YSc2AlN4 (Cmmm)

YSc2AlN4 was derived from YSc3N4 (Cmmm; itself made from ScN by substitution) by replacing 33.3% of the Sc by Al in an ordered pattern.

Method
VASP relaxed the cell in PBE, with PBE PAW potentials (N, Al, Sc_sv, Y_sv), a 520 eV cutoff, Gaussian smearing of 0.02 eV. A copy was also relaxed with the machine-learned potential PET-OMat-S.

Computing times, on virtual CPUs of a shared server
Method | k-points | One run
PBE (VASP) | 5×5×8 | 3.9 min on 1 CPU
TPSS (VASP) | 5×5×8 | 5.2 min on 2 CPUs
PET-OMat-S | n/a | under 1 s on 1 CPU
One run is the wall time to compute the 8-atom cell from scratch, at fixed geometry with those k-points, plus any analysis of its bands, orbitals and charges, which differs between methods.

Properties
Property | Method and value
Band gap (eV) | PBE gives 0.22
Formation energy (eV/atom) | PBE gives −1.562, PET-OMat-S gives −1.619
Volume per atom (Å³) | PBE gives 11.57, PET-OMat-S gives 11.58
Bulk modulus (GPa) | PBE gives 191, PET-OMat-S gives 186
Shear modulus (GPa) | PBE gives 123, PET-OMat-S gives 119
Debye temperature from elasticity (K) | PBE gives 746, PET-OMat-S gives 735

The PBE gap is so narrow that the bands may be crossed or inverted.

Stability
At 0 K, PBE finds no imaginary vibration at the zone centre.

Structure
data_YSc2AlN4
_symmetry_space_group_name_H-M 'Cmmm'
_symmetry_Int_Tables_number 65
_cell_length_a 6.355
_cell_length_b 9.126
_cell_length_c 3.193
_cell_angle_alpha 90
_cell_angle_beta 90
_cell_angle_gamma 90
loop_
_atom_site_label
_atom_site_fract_x
_atom_site_fract_y
_atom_site_fract_z
N1 0 0.2579 0
N2 0.2734 0 0.5
Al1 0 0.5 0
Sc1 0.25 0.25 0.5
Y1 0 0 0

Y has 6 N at 2.35 to 2.36 Å; Sc has 6 N at 2.25 to 2.29 Å; Al has 6 N at 2.15 to 2.21 Å.